Relaxed structures: Ag4Br3Cl

One point defect at a time was put into Ag4Br3Cl: Br interstitial; Cl interstitial; H interstitial. The perfect cell has 32 atoms. Its lattice was held, and the atoms relaxed.

A neutral Br interstitial in Ag4Br3Cl (Pm-3m), 32-atom cell, relaxed in PBE:
{"group": "R3m", "cell": {"a": 16.373, "c": 10.026}, "sites": [["Ag", "3a", 0, 0, 0.756], ["Ag", "9b", 0.0847, 0.1693, 0.4368], ["Ag", "9b", 0.1743, 0.3486, 0.0824], ["Ag", "9b", 0.1854, 0.0927, 0.0664], ["Ag", "18c", 0.0005, 0.2628, 0.7416], ["Br", "3a", 0, 0, 0.0268], ["Br", "9b", 0.1069, 0.2139, 0.8881], ["Br", "9b", 0.172, 0.086, 0.6052], ["Br", "18c", 0.0083, 0.2467, 0.2469], ["Cl", "3a", 0, 0, 0.3456], ["Cl", "9b", 0.1681, 0.3363, 0.568]]}

A neutral Cl interstitial in Ag4Br3Cl (Pm-3m), 32-atom cell, relaxed in PBE:
{"group": "R3m", "cell": {"a": 16.373, "c": 10.026}, "sites": [["Ag", "3a", 0, 0, 0.7647], ["Ag", "9b", 0.0848, 0.1696, 0.4362], ["Ag", "9b", 0.1735, 0.347, 0.0817], ["Ag", "9b", 0.1796, 0.0898, 0.0624], ["Ag", "18c", 0.0004, 0.2621, 0.7417], ["Br", "9b", 0.104, 0.208, 0.8896], ["Br", "9b", 0.1722, 0.0861, 0.6052], ["Br", "18c", 0.0064, 0.2458, 0.2452], ["Cl", "3a", 0, 0, 0.0323], ["Cl", "3a", 0, 0, 0.345], ["Cl", "9b", 0.1681, 0.3361, 0.5705]]}

A neutral H interstitial in Ag4Br3Cl (Pm-3m), 32-atom cell, relaxed in PBE:
{"group": "R3m", "cell": {"a": 16.373, "c": 10.026}, "sites": [["Ag", "3a", 0, 0, 0.7249], ["Ag", "9b", 0.0861, 0.1722, 0.4384], ["Ag", "9b", 0.1278, 0.0639, 0.0979], ["Ag", "9b", 0.1674, 0.3349, 0.068], ["Ag", "18c", 0.076, 0.4085, 0.4152], ["Br", "9b", 0.0852, 0.1704, 0.8964], ["Br", "9b", 0.1846, 0.0923, 0.5961], ["Br", "18c", 0.0933, 0.4237, 0.8944], ["Cl", "3a", 0, 0, 0.3459], ["Cl", "9b", 0.0073, 0.5036, 0.2364], ["H", "3a", 0, 0, 0.0715]]}
